Computed properties of Nb4CoNi7 (P-3m1)

This crystal was derived from NbCo2 (P63/mmc) by replacing 87.5% of the Co by Ni in an ordered pattern.

VASP relaxed the cell in PBEsol, with PBE PAW potentials (Co, Ni, Nb_sv), a 450 eV cutoff, Gaussian smearing of 0.1 eV. A copy was also relaxed with the machine-learned potential PET-OMat-S.

Computing times, on virtual CPUs of a shared Intel Xeon server
Method | k-points | One run
PBEsol (VASP) | 8×8×4 | 82 s on 4 CPUs
r2SCAN (VASP) | 8×8×4 | 8.7 min on 2 CPUs
PET-OMat-S | n/a | under 1 s on 1 CPU
One run is the wall time to compute the 12-atom cell from scratch, at fixed geometry with those k-points, plus any analysis of its bands, orbitals and charges, which differs between methods.

The properties listed below are for a state with no moment on Co or Ni. The density of states is a broadened average over interpolated bands, and can be 20% or more from the value at the Fermi level itself.

{"space_group": "P-3m1 (No. 164)", "abc_angstrom": [4.724, 4.724, 7.727], "angles": [90, 90, 120], "sites": [["Ni", "1a", 0, 0, 0], ["Co", "1b", 0, 0, 0.5], ["Ni", "6i", 0.3363, 0.1681, 0.2496], ["Nb", "2d", 0.3333, 0.6667, 0.062], ["Nb", "2d", 0.3333, 0.6667, 0.4477]]}

At 0 K, PET-OMat-S finds no imaginary vibration in a supercell of 48 atoms. Its PBEsol energy of mixing from NbCo2 and NbNi2 in the P63/mmc structure is +9 meV/atom.

Property | Method and value
Formation energy (eV/atom) | PBEsol gives −0.211, PET-OMat-S gives −0.179
Volume per atom (Å³) | PBEsol gives 12.44, PET-OMat-S gives 12.99
Bulk modulus (GPa) | PET-OMat-S gives 198
Density of states within 0.4 eV of E_F (states/eV per atom) | PBEsol gives 1.39

It has no band gap in PBEsol, and the states at the Fermi level are mainly Ni d and Nb d.